Relaxed structures: Gd2O3

The amount of N in Gd2O3 was varied, by putting it in place of one O atom (4-fold site) in cells of 30, 15 and 10 atoms. In each cell the atoms and the lattice relaxed.

N substituting for O (4-fold site) in Gd2O3 (P-3m1), 5.56% N, spin-polarized, relaxed in LDA (VASP):
{"group": "P31m", "cell": {"a": 6.384, "c": 11.459}, "sites": [["Gd", "1a", 0, 0, 0.3747], ["Gd", "1a", 0, 0, 0.8787], ["Gd", "2b", "1/3", "2/3", 0.3774], ["Gd", "2b", "1/3", "2/3", 0.8768], ["Gd", "3c", 0, 0.6646, 0.123], ["Gd", "3c", 0, 0.6673, 0.6229], ["N", "1a", 0, 0, 0.1733], ["O", "1a", 0, 0, 0.6775], ["O", "2b", "1/3", "2/3", 0.1779], ["O", "2b", "1/3", "2/3", 0.6772], ["O", "3c", 0, 0.3345, 0.5006], ["O", "3c", 0, 0.3396, 0.9985], ["O", "3c", 0, 0.6659, 0.3238], ["O", "3c", 0, 0.6682, 0.8236]]}

N substituting for O (4-fold site) in Gd2O3 (P-3m1), 16.7% N, spin-polarized, relaxed in LDA (VASP):
10
Lattice="3.6866 0 0 -1.8433 3.1927 0 0 0 11.4744" pbc="T T T"
Gd 0 2.128 1.43
N 1.843 1.064 2.017
O 0 2.128 3.731
Gd 1.843 1.064 4.333
O 0 0 5.736
Gd 0 2.128 7.159
O 1.843 1.064 7.767
O 0 2.128 9.441
Gd 1.843 1.064 10.077
O 0 0 11.418
